Crystal record: Ba4Pd2Au (R-3m)

This crystal was derived from Ca4Pd2Au (R-3m) by replacing Ca by Ba.

r2SCAN: meta-GGA DFT (VASP), gave the structure
PBEsol: plane-wave DFT (VASP), relaxed for itself
PET-OMAD-S: machine-learned potential, relaxed for itself

Computing times, on virtual CPUs of a shared AMD EPYC server
Method | k-points | One run
r2SCAN (VASP) | 10×10×10 | not given
r2SCAN (GPAW) | 10×10×10 | 49 min on 8 CPUs
PBEsol (VASP) | 10×10×10 | not given
r2SCAN-L (VASP) | 10×10×10 | not given
PET-OMAD-S | n/a | under 1 s on 1 CPU
One run is the wall time to compute the 7-atom cell from scratch, at fixed geometry with those k-points, plus any analysis of its bands, orbitals and charges, which differs between methods.

The density of states is a broadened average over interpolated bands, and can be 20% or more from the value at the Fermi level itself.

Trigonal, R-3m (No. 166, hexagonal axes), with a = 5.489 Å, c = 27.212 Å
Ba 6c (0, 0, 0.1251), 6c (0, 0, 0.3749)
Pd 6c (0, 0, 0.2482)
Au 3a (0, 0, 0)

At 0 K, PET-OMAD-S finds no imaginary vibration in a supercell of 28 atoms.

Property | r2SCAN | PBEsol | PET-OMAD-S
Formation energy (eV/atom) | −0.562 | −0.485 | −0.439
Volume per atom (Å³) | 33.82 | 31.83 | 32.49
Bulk modulus (GPa) | n/a | n/a | 30
Density of states at E_F (states/eV per atom) | 0.56 | 0.52 | n/a

It has no band gap in r2SCAN.